Computed properties of Y8Pd (P-62m)

This crystal was modelled from Y8Ni (P-62m) by replacing Ni by Pd.

How was it computed?
Structure relaxed by PBEsol in the program VASP. Also run on that structure: the hybrid HSE06 (VASP) and MGGAC (VASP). Relaxed separately: the machine-learned potential SevenNet-l3i5.

Computing times, on virtual CPUs of a shared Intel Xeon server
Method | k-points | One run
PBEsol (VASP) | 4×4×9 | not given
r2SCAN (Quantum ESPRESSO) | 4×4×9 | 13 min on 8 CPUs
MGGAC (VASP) | 4×4×9 | not given
HSE06 (VASP) | 4×4×8 | not given
SevenNet-l3i5 | n/a | under 1 s on 1 CPU
One run is the wall time to compute the 9-atom cell from scratch, at fixed geometry with those k-points, plus any analysis of its bands, orbitals and charges, which differs between methods. HSE06 (VASP) takes its exact exchange from every second k-point along each axis.

HSE06 tends to make a metal's bands too wide and its moments too large, so a GGA is often nearer to measurement. MGGAC is a meta-GGA whose exchange comes from a model hole and depends on the kinetic energy density alone. The density of states is a broadened average over interpolated bands, and can be 20% or more from the value at the Fermi level itself.

What does the calculation predict?
Formation energy (eV/atom): PBEsol gives −0.206, SevenNet-l3i5 gives −0.188
Volume per atom (Å³): PBEsol gives 28.65, SevenNet-l3i5 gives 30.45
Bulk modulus (GPa): SevenNet-l3i5 gives 45
Density of states at E_F (states/eV per atom): PBEsol gives 1.28, HSE06 gives 0.86, MGGAC gives 1.12

It has no band gap in PBEsol, and the states at the Fermi level are mainly Y d and Y p. It has none in HSE06 either.

What is known of its stability?
At 0 K, SevenNet-l3i5 finds no imaginary vibration in a supercell of 36 atoms.

Where are the atoms?
The crystal is hexagonal (P-62m). Its primitive cell in fractional coordinates:
a, b, c = 9.037, 9.037, 3.646 Å; α, β, γ = 90°, 90°, 120°
Pd 0 0 0.5
Y 0.3333 0.6667 0
Y 0.6667 0.3333 0
Y 0.2468 0 0
Y 0.7532 0.7532 0
Y 0 0.2468 0
Y 0.611 0 0.5
Y 0.389 0.389 0.5
Y 0 0.611 0.5